Relaxed structures: Co2PtSi6

Films of Co2PtSi6 with (10-10) faces were cut to different thicknesses. Each has the bulk's composition, and bare surfaces. Indices refer to the conventional cell of the ordered crystal (P-3m1). On the cubic axes of the simpler crystal in which Co and Pt aren't told apart, (10-10) is of the type {211}. The in-plane lattice was held at the bulk's, and all atoms relaxed.

The (10-10) surface of Co2PtSi6 (P-3m1), 6.6 Å film, relaxed in PBEsol:
18
Lattice="3.797 0 0 0 9.7723 0 0 0 18.484" pbc="T T F"
Si 0 0.707 6.61
Si 0 5.977 6.55
Co 0 8.206 6.586
Si 1.898 2.256 7.521
Pt 1.898 4.77 7.577
Si 1.898 7.516 7.561
Co 0 1.566 8.736
Si 0 8.993 8.7
Si 0 3.807 8.77
Si 1.898 5.966 9.714
Co 1.898 8.207 9.748
Si 1.898 0.78 9.784
Si 0 2.256 10.923
Pt 0 5.002 10.907
Si 0 7.517 10.963
Co 1.898 1.566 11.897
Si 1.898 3.796 11.934
Si 1.898 9.065 11.874

The (10-10) surface of Co2PtSi6 (P-3m1), 9.9 Å film, relaxed in PBEsol:
27
Lattice="3.797 0 0 0 9.7723 0 0 0 21.7743" pbc="T T F"
Si 0 5.991 6.531
Si 0 0.71 6.607
Co 0 8.212 6.599
Si 1.898 2.236 7.507
Pt 1.898 4.767 7.502
Si 1.898 7.515 7.57
Co 0 1.538 8.749
Si 0 3.781 8.668
Si 0 8.999 8.712
Si 1.898 5.926 9.683
Si 1.898 0.763 9.819
Co 1.898 8.175 9.779
Si 0 2.295 10.887
Pt 0 4.886 10.887
Si 0 7.477 10.887
Co 1.898 1.598 11.996
Si 1.898 9.009 11.956
Si 1.898 3.846 12.091
Co 0 8.235 13.026
Si 0 0.773 13.062
Si 0 5.991 13.106
Si 1.898 2.257 14.204
Pt 1.898 5.006 14.273
Si 1.898 7.536 14.267
Co 0 1.561 15.175
Si 0 3.781 15.243
Si 0 9.063 15.167

The (10-10) surface of Co2PtSi6 (P-3m1), 13.2 Å film, relaxed in PBEsol:
36
Lattice="3.797 0 0 0 9.7723 0 0 0 25.0647" pbc="T T F"
Si 0 6.022 6.548
Si 0 0.734 6.63
Co 0 8.236 6.628
Si 1.898 2.24 7.524
Pt 1.898 4.766 7.472
Si 1.898 7.554 7.579
Si 0 3.778 8.64
Si 0 9.025 8.742
Co 0 1.549 8.783
Si 1.898 5.943 9.655
Si 1.898 0.761 9.831
Co 1.898 8.186 9.8
Pt 0 4.904 10.804
Si 0 2.294 10.918
Si 0 7.47 10.879
Co 1.898 1.577 12.012
Si 1.898 3.834 11.999
Si 1.898 9.029 11.98
Si 0 0.743 13.084
Si 0 5.938 13.065
Co 0 8.196 13.053
Si 1.898 7.479 14.146
Si 1.898 2.302 14.185
Pt 1.898 4.869 14.261
Si 0 9.012 15.234
Co 0 1.587 15.265
Si 0 3.829 15.41
Si 1.898 0.747 16.323
Co 1.898 8.223 16.282
Si 1.898 5.994 16.425
Si 0 2.218 17.485
Si 0 7.532 17.54
Pt 0 5.006 17.593
Co 1.898 1.536 18.437
Si 1.898 9.038 18.434
Si 1.898 3.75 18.517
